Relaxed structures: Y2TaPt4Ge3

In Y2TaPt4Ge3, one Ge atom in 9 (5-fold site) was replaced by In or Bi. All runs used one cell of 30 atoms, in which the atoms and the lattice relaxed.

Y2TaPt4Ge3 (C222), relaxed in PBEsol:
{"group": "C222", "cell": {"a": 5.784, "b": 5.85, "c": 10.864}, "sites": [["Ge", "2b", 0, 0.5, 0], ["Ge", "4k", 0.25, 0.25, 0.3616], ["Pt", "2c", 0, 0.5, 0.5], ["Pt", "2d", 0, 0, 0.5], ["Pt", "4k", 0.25, 0.25, 0.14], ["Ta", "2a", 0, 0, 0], ["Y", "4k", 0.25, 0.25, 0.7309]]}

Y2TaPt4Ge3 (C222), relaxed in HSE06:
{"group": "C222", "cell": {"a": 5.79, "b": 5.928, "c": 10.844}, "sites": [["Ge", "2b", 0, 0.5, 0], ["Ge", "4k", 0.25, 0.25, 0.3617], ["Pt", "2c", 0, 0.5, 0.5], ["Pt", "2d", 0, 0, 0.5], ["Pt", "4k", 0.25, 0.25, 0.1393], ["Ta", "2a", 0, 0, 0], ["Y", "4k", 0.25, 0.25, 0.7332]]}

Y2TaPt4Ge3 (C222), relaxed in HSE12s:
{"group": "C222", "cell": {"a": 5.792, "b": 5.928, "c": 10.799}, "sites": [["Ge", "2b", 0, 0.5, 0], ["Ge", "4k", 0.25, 0.25, 0.3624], ["Pt", "2c", 0, 0.5, 0.5], ["Pt", "2d", 0, 0, 0.5], ["Pt", "4k", 0.25, 0.25, 0.1392], ["Ta", "2a", 0, 0, 0], ["Y", "4k", 0.25, 0.25, 0.7331]]}

In substituting for Ge (5-fold site) in Y2TaPt4Ge3 (C222), 1 in 9, relaxed in PBEsol:
30
Lattice="-4.121 -4.1133 0 -4.1473 8.2528 0 0 0 -10.9502" pbc="T T T"
Ta -4.135 -4.075 -10.913
Ge -2.087 -2.051 -10.908
Ge -6.173 2.069 -10.908
Ta -4.124 4.092 -10.913
Pt -6.17 -0.006 -9.414
Pt -2.09 0.023 -9.414
Pt -6.203 4.135 -9.42
Y -4.124 -2.045 -8.026
Y -4.135 2.062 -8.026
Y -4.143 6.192 -8.025
Ge -2.075 0.028 -7.006
Ge -6.203 4.135 -7.018
Ge -2.064 4.103 -7.006
Pt -4.129 -4.055 -5.558
Pt -2.108 -2.042 -5.583
Pt -6.152 2.059 -5.583
Pt -4.13 4.073 -5.558
Pt -4.13 0.009 -5.454
Pt -2.069 2.065 -5.443
Ge -4.088 -2.073 -3.971
Ge -4.171 2.091 -3.971
In -4.143 6.192 -3.937
Y -6.152 -0.048 -2.93
Y -2.108 0.065 -2.93
Y -6.203 4.135 -2.804
Pt -4.125 -2.045 -1.548
Pt -4.135 2.062 -1.548
Pt -4.143 6.192 -1.365
Ta -4.13 0.009 -0.012
Ge -2.069 2.065 -0.009

In substituting for Ge (5-fold site) in Y2TaPt4Ge3 (C222), 1 in 9, relaxed in r2SCAN:
30
Lattice="-4.1663 -4.166 0 -4.2045 8.3703 0 0 0 -10.8771" pbc="T T T"
Ta -4.178 -4.134 -10.847
Ge -2.103 -2.079 -10.838
Ge -6.255 2.104 -10.838
Ta -4.18 4.16 -10.847
Pt -6.248 0.003 -9.363
Pt -2.11 0.023 -9.363
Pt -6.281 4.198 -9.369
Y -4.173 -2.069 -7.997
Y -4.185 2.095 -7.997
Y -4.198 6.281 -7.977
Ge -6.281 4.198 -6.956
Ge -2.1 0.029 -6.948
Ge -2.092 4.162 -6.948
Pt -2.149 -2.066 -5.554
Pt -6.209 2.091 -5.554
Pt -4.18 -4.086 -5.521
Pt -4.178 4.111 -5.521
Pt -4.179 0.013 -5.41
Pt -2.096 2.096 -5.4
Ge -4.144 -2.086 -3.943
Ge -4.214 2.111 -3.943
In -4.198 6.281 -3.949
Y -6.23 -0.039 -2.887
Y -2.128 0.064 -2.887
Y -6.281 4.198 -2.772
Pt -4.173 -2.067 -1.517
Pt -4.185 2.093 -1.517
Pt -4.198 6.281 -1.362
Ta -4.179 0.013 -0.007
Ge -2.096 2.096 0

In substituting for Ge (5-fold site) in Y2TaPt4Ge3 (C222), 1 in 9, relaxed in HSE06:
30
Lattice="-4.1359 -4.1311 0 -4.1557 8.2818 0 0 0 -10.9889" pbc="T T T"
Ta -4.149 -4.092 -10.961
Ge -2.075 2.072 -10.987
Ta -4.136 4.105 -10.961
Ge -2.086 -2.059 -10.949
Ge -6.199 2.072 -10.949
Pt -6.22 4.147 -9.466
Pt -6.195 -0.007 -9.45
Pt -2.09 0.02 -9.45
Y -4.14 -2.057 -8.078
Y -4.145 2.07 -8.078
Y -4.152 6.213 -8.078
Ge -6.22 4.147 -7.059
Ge -2.074 0.016 -7.041
Ge -2.076 4.128 -7.041
Pt -4.142 -4.069 -5.579
Pt -2.125 -2.053 -5.603
Pt -6.16 2.066 -5.603
Pt -4.143 4.082 -5.579
Pt -4.142 0.007 -5.476
Pt -2.075 2.072 -5.469
Ge -4.106 -2.084 -3.967
Ge -4.179 2.097 -3.967
In -4.152 6.213 -3.955
Y -6.175 -0.048 -2.911
Y -2.11 0.061 -2.911
Y -6.22 4.147 -2.783
Pt -4.14 -2.046 -1.541
Pt -4.145 2.06 -1.541
Pt -4.152 6.213 -1.375
Ta -4.142 0.007 0

In substituting for Ge (5-fold site) in Y2TaPt4Ge3 (C222), 1 in 9, relaxed in HSE12s:
30
Lattice="-4.1292 -4.1237 0 -4.201 8.3192 0 0 0 -10.919" pbc="T T T"
Ta -4.141 -4.087 -10.89
Ge -2.081 -2.056 -10.879
Ge -6.226 2.104 -10.879
Ge -2.089 2.086 -10.917
Ta -4.165 4.135 -10.89
Pt -6.21 0.019 -9.395
Pt -2.096 0.029 -9.395
Pt -6.254 4.184 -9.406
Y -4.14 -2.044 -8.034
Y -4.166 2.092 -8.034
Y -4.189 6.245 -8.023
Ge -2.083 0.031 -6.989
Ge -2.094 4.141 -6.989
Ge -6.254 4.184 -6.998
Pt -2.131 -2.043 -5.572
Pt -6.175 2.091 -5.572
Pt -4.141 -4.051 -5.547
Pt -4.165 4.099 -5.547
Pt -4.153 0.024 -5.438
Pt -2.089 2.086 -5.425
In -4.189 6.245 -3.951
Ge -4.108 -2.068 -3.947
Ge -4.199 2.116 -3.947
Y -6.191 -0.023 -2.889
Y -2.115 0.07 -2.889
Y -6.254 4.184 -2.758
Pt -4.141 -2.036 -1.525
Pt -4.165 2.084 -1.525
Pt -4.189 6.245 -1.367
Ta -4.153 0.024 -0.002

Bi substituting for Ge (5-fold site) in Y2TaPt4Ge3 (C222), 1 in 9, relaxed in PBEsol:
30
Lattice="-4.0985 -4.1052 0 -4.3023 8.4129 0 0 0 -10.8622" pbc="T T T"
Ta -4.106 -4.065 -10.8
Ge -2.083 -2.048 -10.797
Ge -6.249 2.183 -10.797
Ta -4.227 4.2 -10.8
Pt -6.22 0.067 -9.368
Pt -2.113 0.068 -9.368
Pt -6.318 4.274 -9.32
Y -4.117 -2.02 -7.973
Y -4.216 2.155 -7.973
Y -4.268 6.327 -7.962
Ge -6.2 0.028 -6.967
Ge -2.132 0.107 -6.967
Ge -6.318 4.274 -6.893
Pt -4.158 -3.977 -5.569
Pt -2.176 -1.969 -5.598
Pt -6.157 2.104 -5.598
Pt -4.175 4.112 -5.569
Pt -4.166 0.067 -5.374
Pt -2.117 2.12 -5.36
Ge -4.108 -2.032 -3.934
Ge -4.225 2.166 -3.934
Bi -4.268 6.327 -3.935
Y -6.195 0.026 -2.888
Y -2.138 0.109 -2.888
Y -6.318 4.274 -2.761
Pt -4.112 -2.028 -1.519
Pt -4.221 2.163 -1.519
Pt -4.268 6.327 -1.292
Ta -4.166 0.067 -0.037
Ge -2.117 2.12 -0.036

Bi substituting for Ge (5-fold site) in Y2TaPt4Ge3 (C222), 1 in 9, relaxed in r2SCAN:
30
Lattice="-4.1306 -4.1374 0 -4.3497 8.4924 0 0 0 -10.861" pbc="T T T"
Ta -4.137 -4.104 -10.801
Ge -2.096 -2.065 -10.799
Ge -6.311 2.21 -10.799
Ta -4.27 4.249 -10.801
Pt -6.279 0.077 -9.376
Pt -2.128 0.068 -9.376
Pt -6.378 4.319 -9.328
Y -4.149 -2.037 -7.983
Y -4.258 2.182 -7.983
Y -4.313 6.387 -7.96
Ge -6.263 0.04 -6.966
Ge -2.145 0.105 -6.966
Ge -6.378 4.319 -6.885
Pt -4.195 -3.993 -5.567
Pt -2.21 -1.976 -5.602
Pt -6.197 2.121 -5.602
Pt -4.212 4.139 -5.567
Pt -4.204 0.073 -5.363
Pt -2.138 2.141 -5.359
Bi -4.313 6.387 -3.955
Ge -4.152 -2.04 -3.929
Ge -4.256 2.185 -3.929
Y -6.252 0.038 -2.876
Y -2.155 0.107 -2.876
Y -6.378 4.319 -2.76
Pt -4.149 -2.04 -1.506
Pt -4.259 2.185 -1.506
Pt -4.313 6.387 -1.294
Ta -4.204 0.073 -0.032
Ge -2.138 2.141 -0.029

Bi substituting for Ge (5-fold site) in Y2TaPt4Ge3 (C222), 1 in 9, relaxed in HSE06:
30
Lattice="-4.1115 -4.1133 0 -4.355 8.4683 0 0 0 -10.8622" pbc="T T T"
Ta -4.118 -4.081 -10.805
Ge -2.083 -2.053 -10.805
Ge -6.302 2.214 -10.805
Ta -4.268 4.242 -10.805
Pt -6.264 0.091 -9.377
Pt -2.121 0.071 -9.377
Pt -6.37 4.315 -9.329
Y -4.13 -2.025 -7.995
Y -4.256 2.186 -7.995
Y -4.314 6.371 -7.981
Ge -6.25 0.054 -6.975
Ge -2.135 0.107 -6.975
Ge -6.37 4.315 -6.887
Pt -4.174 -3.979 -5.56
Pt -2.199 -1.959 -5.585
Pt -6.187 2.12 -5.585
Pt -4.211 4.14 -5.56
Pt -4.193 0.081 -5.372
Pt -2.137 2.137 -5.378
Bi -4.314 6.371 -3.954
Ge -4.146 -2.024 -3.927
Ge -4.24 2.185 -3.927
Y -6.24 0.056 -2.855
Y -2.145 0.105 -2.855
Y -6.37 4.315 -2.752
Pt -4.133 -2.024 -1.508
Pt -4.252 2.185 -1.508
Pt -4.314 6.371 -1.306
Ta -4.193 0.081 -0.028
Ge -2.137 2.137 -0.028

Bi substituting for Ge (5-fold site) in Y2TaPt4Ge3 (C222), 1 in 9, relaxed in HSE12s:
30
Lattice="-4.1069 -4.1103 0 -4.354 8.466 0 0 0 -10.8373" pbc="T T T"
Ta -4.113 -4.077 -10.78
Ge -2.081 -2.052 -10.781
Ge -6.298 2.215 -10.781
Ta -4.266 4.241 -10.78
Pt -6.259 0.093 -9.356
Pt -2.119 0.071 -9.356
Pt -6.366 4.315 -9.308
Y -4.126 -2.021 -7.973
Y -4.252 2.185 -7.973
Y -4.313 6.37 -7.96
Ge -6.247 0.057 -6.956
Ge -2.132 0.106 -6.956
Ge -6.366 4.315 -6.867
Pt -2.197 -1.957 -5.572
Pt -6.182 2.121 -5.572
Pt -4.169 -3.975 -5.544
Pt -4.209 4.139 -5.544
Pt -4.189 0.082 -5.362
Pt -2.136 2.137 -5.369
Ge -4.141 -2.02 -3.921
Ge -4.237 2.184 -3.921
Bi -4.313 6.37 -3.946
Y -6.237 0.059 -2.852
Y -2.142 0.104 -2.852
Y -6.366 4.315 -2.753
Pt -4.13 -2.022 -1.504
Pt -4.249 2.185 -1.504
Pt -4.313 6.37 -1.302
Ta -4.189 0.082 -0.028
Ge -2.136 2.137 -0.027
